Crystal record: LaSiGe (P6/mmm)

This crystal was built from LaGaGe (P-3m1) by replacing Ga by Si.

We optimised the atoms and lattice with plane-wave r2SCAN in our DFT code, keeping the symmetry. For comparison we relaxed it with PBEsol (our DFT code).

Computing times, on virtual CPUs of a shared AMD EPYC server
Method | k-points | One run
r2SCAN (our DFT code) | 10×10×4 | 32 s on 1 CPU
PBEsol (our DFT code) | 10×10×4 | 25 s on 1 CPU
mBEEF (VASP) | 10×10×4 | not given
MS2 (VASP) | 10×10×4 | not given
HSE06 (our DFT code) | 8×8×3 | 43 s on 2 CPUs
One run is the wall time to compute the 6-atom cell from scratch, at fixed geometry with those k-points, plus any analysis of its bands, orbitals and charges, which differs between methods.

A machine-learned potential finds that this structure, once disturbed, distorts and gains at least 6 meV per atom. The plasma energy is the unscreened one, from the bands' slopes on the Fermi surface, which was sampled on a fine grid of its own, and not on the k-mesh. It is not the plasmon's energy, which is shifted by transitions between bands. Among metals that have been measured, Drude fits to optical data mostly come within 10% of such values for simple and noble metals. They are up to about 40% lower for transition metals and their compounds, and lower still for strongly correlated ones. The mean over directions is a root mean square, and can be far from the value in any one direction: here the values in the basal plane and along c differ by a factor of up to 1.6. The product ρλ of resistivity and mean free path follows from the Fermi surface alone, which was sampled on a fine grid of its own, and not on the k-mesh. It assumes one mean free path λ for all electrons, and gives neither ρ nor λ by itself. The smaller it is, the less resistivity a thin film's or wire's surfaces add. As a guide to real films it is rough: among metals that have been measured, fits to resistivity against thickness match it for some, and are larger for most, at times tenfold. The mean over directions is a harmonic one, and can be far from the value in any one direction: here the values in the basal plane and along c differ by a factor of up to 2.2.

The crystal is hexagonal (P6/mmm). Its primitive cell in JSON:
{"lattice_angstrom": [[4.28, 0.0, 0.0], [-2.14, 3.7065, 0.0], [0.0, 0.0, 8.7037]], "species": ["Si", "Si", "Ge", "Ge", "La", "La"], "fractional": [[0.3333, 0.6667, 0.5], [0.6667, 0.3333, 0.5], [0.3333, 0.6667, 0.0], [0.6667, 0.3333, 0.0], [0.0, 0.0, 0.2576], [0.0, 0.0, 0.7424]]}

Method | Formation energy (eV/atom) | Volume per atom (Å³) | Drude plasma energy (mean over directions), in eV | Resistivity times mean free path, ρλ (mean over directions), in 10⁻¹⁶ Ω m²
r2SCAN | −0.670 | 23.01 | 5.62 | 10.6
PBEsol | −0.683 | 22.18 | 5.58 | 9.6

It has no band gap in r2SCAN. It has none in HSE06 either.

At 0 K, PBEsol finds it unstable, with imaginary vibration at the zone centre (down to 48i cm⁻¹).